Relaxed structures: Ga5N2P3

In Ga5N2P3, every Ga atom was replaced by Al or In. Each began in the structure of Ga5N2P3, and the atoms and the lattice relaxed within its symmetry.

Al5N2P3 (R3m), relaxed in r2SCAN (doubtful):
{"group": "R3m", "cell": {"a": 3.557, "c": 44.262}, "sites": [["Al", "3a", 0, 0, 0.0044], ["Al", "3a", 0, 0, 0.1885], ["Al", "3a", 0, 0, 0.4129], ["Al", "3a", 0, 0, 0.5964], ["Al", "3a", 0, 0, 0.8008], ["N", "3a", 0, 0, 0.4556], ["N", "3a", 0, 0, 0.8432], ["P", "3a", 0, 0, 0.0574], ["P", "3a", 0, 0, 0.2414], ["P", "3a", 0, 0, 0.6494]]}

Al5N2P3 (R3m), relaxed in PBEsol:
{"group": "R3m", "cell": {"a": 3.547, "c": 44.338}, "sites": [["Al", "3a", 0, 0, 0.0046], ["Al", "3a", 0, 0, 0.1882], ["Al", "3a", 0, 0, 0.4131], ["Al", "3a", 0, 0, 0.5964], ["Al", "3a", 0, 0, 0.8008], ["N", "3a", 0, 0, 0.4559], ["N", "3a", 0, 0, 0.8433], ["P", "3a", 0, 0, 0.0574], ["P", "3a", 0, 0, 0.2411], ["P", "3a", 0, 0, 0.6492]]}

In5N2P3 (R3m), relaxed in r2SCAN:
{"group": "R3m", "cell": {"a": 3.917, "c": 48.355}, "sites": [["In", "3a", 0, 0, 0.0038], ["In", "3a", 0, 0, 0.19], ["In", "3a", 0, 0, 0.4105], ["In", "3a", 0, 0, 0.597], ["In", "3a", 0, 0, 0.8003], ["N", "3a", 0, 0, 0.4554], ["N", "3a", 0, 0, 0.8449], ["P", "3a", 0, 0, 0.056], ["P", "3a", 0, 0, 0.2427], ["P", "3a", 0, 0, 0.6493]]}

In5N2P3 (R3m), relaxed in PBEsol:
{"group": "R3m", "cell": {"a": 3.895, "c": 48.28}, "sites": [["In", "3a", 0, 0, 0.0039], ["In", "3a", 0, 0, 0.1898], ["In", "3a", 0, 0, 0.4107], ["In", "3a", 0, 0, 0.5971], ["In", "3a", 0, 0, 0.8003], ["N", "3a", 0, 0, 0.4555], ["N", "3a", 0, 0, 0.8449], ["P", "3a", 0, 0, 0.0559], ["P", "3a", 0, 0, 0.2426], ["P", "3a", 0, 0, 0.6492]]}

Al5N2P3 (R3m), held on the lattice of Ga5N2P3, relaxed in r2SCAN:
{"group": "R3m", "cell": {"a": 3.6, "c": 44.186}, "sites": [["Al", "3a", 0, 0, 0.1992], ["Al", "3a", 0, 0, 0.4037], ["Al", "3a", 0, 0, 0.5873], ["Al", "3a", 0, 0, 0.8115], ["Al", "3a", 0, 0, 0.9957], ["N", "3a", 0, 0, 0.1568], ["N", "3a", 0, 0, 0.5445], ["P", "3a", 0, 0, 0.3504], ["P", "3a", 0, 0, 0.7584], ["P", "3a", 0, 0, 0.9424]]}

Al5N2P3 (R3m), held on the lattice of Ga5N2P3, relaxed in PBEsol:
{"group": "R3m", "cell": {"a": 3.589, "c": 44.199}, "sites": [["Al", "3a", 0, 0, 0.1993], ["Al", "3a", 0, 0, 0.4038], ["Al", "3a", 0, 0, 0.5871], ["Al", "3a", 0, 0, 0.8118], ["Al", "3a", 0, 0, 0.9956], ["N", "3a", 0, 0, 0.1567], ["N", "3a", 0, 0, 0.5442], ["P", "3a", 0, 0, 0.3505], ["P", "3a", 0, 0, 0.7586], ["P", "3a", 0, 0, 0.9424]]}
